Relaxed structures: Pb5S2Se3

One point defect at a time was put into Pb5S2Se3: Pb-on-S antisite; Pb vacancy (next to 3 S and 3 Se); Cu interstitial. The perfect cell has 30 atoms. Its lattice was held, and the atoms relaxed.

Pb5S2Se3 (C2/m), relaxed in r2SCAN:
{"group": "C2/m", "cell": {"a": 7.466, "b": 4.31, "c": 17.769, "beta": 98.05}, "sites": [["Pb", "2a", 0, 0, 0], ["Pb", "4i", 0.1028, 0.5, 0.8087], ["Pb", "4i", 0.2009, 0, 0.6029], ["S", "4i", 0.1987, 0.5, 0.0958], ["Se", "2d", 0, 0.5, 0.5], ["Se", "4i", 0.0983, 0, 0.2944]]}

A neutral Pb-on-S antisite in Pb5S2Se3 (C2/m), 30-atom cell, relaxed in r2SCAN:
30
Lattice="0 -7.4658 0 6.4656 -3.7329 0 2.1552 1.2443 17.594" pbc="T T T"
S 2.135 -6.209 1.689
Pb 6.462 -6.224 1.733
S 4.311 -2.513 1.689
Pb 6.436 -8.856 3.407
Pb 4.17 -4.93 3.407
Pb 2.266 -1.18 3.359
Se 2.153 -3.735 5.244
Se 6.463 -3.734 5.244
Se 4.364 -7.435 5.307
Pb 2.161 -6.229 7.021
Pb 6.463 -6.223 6.978
Pb 4.306 -2.48 7.021
Se 6.471 -8.695 8.83
Se 4.326 -4.98 8.83
Se 2.161 -1.241 8.846
Pb 4.311 -7.465 10.599
Pb 2.156 -3.73 10.594
Pb 6.469 -3.734 10.594
Se 2.146 -6.232 12.418
Se 6.459 -6.225 12.391
Se 4.297 -2.492 12.418
Pb 6.466 -8.695 14.168
Pb 4.324 -4.984 14.168
Pb 2.159 -1.242 14.218
S 4.237 -7.508 15.81
S 2.162 -3.751 15.873
S 6.453 -3.719 15.873
Pb 2.196 -6.115 17.499
Pb 4.423 -2.507 17.499
Pb 6.406 -6.256 17.573

A neutral Pb-on-S antisite in Pb5S2Se3 (C2/m), 30-atom cell, relaxed in PBEsol:
30
Lattice="0 -7.3744 0 6.3864 -3.6872 0 2.1288 1.2291 17.3784" pbc="T T T"
S 2.109 -6.133 1.646
S 4.259 -2.481 1.646
Pb 6.382 -6.148 1.729
Pb 2.263 -1.152 3.327
Pb 6.36 -8.755 3.361
Pb 4.113 -4.863 3.361
Se 4.305 -7.347 5.217
Se 2.112 -3.679 5.17
Se 6.385 -3.706 5.17
Pb 2.128 -6.152 6.933
Pb 6.384 -6.147 6.914
Pb 4.252 -2.456 6.933
Se 6.392 -8.593 8.716
Se 4.269 -4.917 8.716
Se 2.134 -1.226 8.729
Pb 4.258 -7.374 10.479
Pb 2.129 -3.688 10.477
Pb 6.386 -3.686 10.477
Se 6.392 -6.142 12.249
Se 2.125 -6.157 12.259
Se 4.246 -2.456 12.259
Pb 6.391 -8.594 14.012
Pb 4.268 -4.917 14.012
Pb 2.124 -1.232 14.054
S 4.224 -7.394 15.628
S 2.128 -3.695 15.67
S 6.379 -3.684 15.67
Pb 6.313 -6.188 17.343
Pb 2.16 -6.049 17.291
Pb 4.357 -2.479 17.291

A neutral Pb vacancy (next to 3 S and 3 Se) in Pb5S2Se3 (C2/m), 30-atom cell, relaxed in r2SCAN:
29
Lattice="0 -7.4658 0 6.4656 -3.7329 0 2.1552 1.2443 17.594" pbc="T T T"
Pb 0.019 -7.461 0.088
Pb 4.324 -7.452 0.088
Pb 2.148 -3.737 0.1
S 2.302 -6.297 1.654
S 6.473 -6.056 1.654
S 4.151 -2.581 1.681
Pb 4.305 -4.966 3.355
Pb 2.162 -1.254 3.355
Se 4.256 -7.451 5.227
Se 6.451 -3.788 5.227
Se 2.218 -3.696 5.223
Pb 2.153 -6.236 6.877
Pb 6.452 -6.216 6.877
Pb 4.305 -2.492 6.876
Se 4.313 -4.979 8.812
Se 2.155 -1.241 8.812
Se 6.459 -8.714 8.885
Pb 4.319 -7.476 10.565
Pb 2.137 -3.744 10.579
Pb 6.461 -3.721 10.565
Se 2.147 -6.208 12.422
Se 6.473 -6.236 12.422
Se 4.315 -2.486 12.42
Pb 6.489 -8.697 14.244
Pb 4.297 -4.964 14.248
Pb 2.16 -1.263 14.248
S 2.17 -3.724 15.783
S 4.296 -7.453 15.936
S 6.47 -3.752 15.936

A neutral Pb vacancy (next to 3 S and 3 Se) in Pb5S2Se3 (C2/m), 30-atom cell, relaxed in PBEsol:
29
Lattice="0 -7.3744 0 6.3864 -3.6872 0 2.1288 1.2291 17.3784" pbc="T T T"
Pb 4.291 -7.381 0.09
Pb 0.011 -7.342 0.09
Pb 2.117 -3.694 0.105
S 2.263 -6.21 1.623
S 6.397 -5.996 1.623
S 4.127 -2.534 1.664
Pb 4.258 -4.915 3.322
Pb 2.13 -1.229 3.322
Se 4.204 -7.363 5.149
Se 2.179 -3.659 5.122
Se 6.369 -3.74 5.149
Pb 6.378 -6.157 6.805
Pb 2.114 -6.147 6.805
Pb 4.245 -2.465 6.796
Se 4.26 -4.917 8.687
Se 2.129 -1.226 8.687
Se 6.369 -8.614 8.754
Pb 4.261 -7.381 10.445
Pb 6.383 -3.681 10.445
Pb 2.116 -3.695 10.452
Se 6.392 -6.155 12.271
Se 2.123 -6.136 12.271
Se 4.263 -2.455 12.268
Pb 6.394 -8.599 14.087
Pb 4.255 -4.908 14.085
Pb 2.134 -1.235 14.085
S 2.15 -3.675 15.618
S 4.251 -7.365 15.737
S 6.391 -3.698 15.737

A neutral Cu interstitial in Pb5S2Se3 (C2/m), 30-atom cell, relaxed in r2SCAN:
31
Lattice="0 -7.4658 0 6.4656 -3.7329 0 2.1552 1.2443 17.594" pbc="T T T"
S 6.464 -6.267 1.668
S 2.2 -6.196 1.671
S 4.271 -2.467 1.668
Pb 6.465 -8.768 3.305
Pb 4.359 -4.949 3.302
Pb 2.105 -1.216 3.305
Se 4.311 -7.466 5.059
Se 2.155 -3.732 5.059
Se 6.469 -3.731 5.334
Pb 6.468 -6.469 6.892
Pb 2.364 -6.101 6.898
Pb 4.097 -2.363 6.892
Cu 6.457 -3.738 7.935
Se 6.463 -8.834 8.793
Se 4.416 -4.916 8.8
Se 2.047 -1.185 8.793
Pb 4.311 -7.461 10.619
Pb 2.16 -3.735 10.619
Pb 6.463 -3.734 10.907
Se 6.463 -6.284 12.442
Se 4.255 -2.459 12.442
Se 2.209 -6.191 12.458
Pb 6.466 -8.707 14.277
Pb 4.313 -4.976 14.277
Pb 2.158 -1.246 14.277
S 4.288 -7.455 15.907
S 2.154 -3.757 15.907
S 6.49 -3.719 15.935
Pb 6.468 -6.215 17.591
Pb 4.317 -2.49 17.591
Pb 2.152 1.243 17.569

A neutral Cu interstitial in Pb5S2Se3 (C2/m), 30-atom cell, relaxed in PBEsol:
31
Lattice="0 -7.3744 0 6.3864 -3.6872 0 2.1288 1.2291 17.3784" pbc="T T T"
S 6.385 -6.188 1.642
S 2.17 -6.122 1.645
S 4.22 -2.438 1.642
Pb 6.386 -8.669 3.261
Pb 4.314 -4.884 3.26
Pb 2.071 -1.197 3.261
Se 4.257 -7.375 4.986
Se 2.128 -3.687 4.986
Se 6.389 -3.686 5.251
Pb 6.388 -6.395 6.809
Pb 2.341 -6.023 6.817
Pb 4.042 -2.331 6.809
Cu 6.38 -3.691 7.818
Se 6.383 -8.725 8.696
Se 4.363 -4.856 8.7
Se 2.022 -1.171 8.696
Pb 4.256 -7.369 10.489
Pb 2.133 -3.691 10.489
Pb 6.384 -3.689 10.763
Se 6.386 -6.209 12.298
Se 2.183 -6.114 12.31
Se 4.202 -2.427 12.298
Pb 6.385 -8.606 14.108
Pb 4.266 -4.911 14.108
Pb 2.126 -1.229 14.108
S 4.241 -7.366 15.718
S 2.128 -3.706 15.718
S 6.407 -3.676 15.736
Pb 2.129 -6.145 17.37
Pb 6.388 -6.143 17.373
Pb 4.261 -2.458 17.373
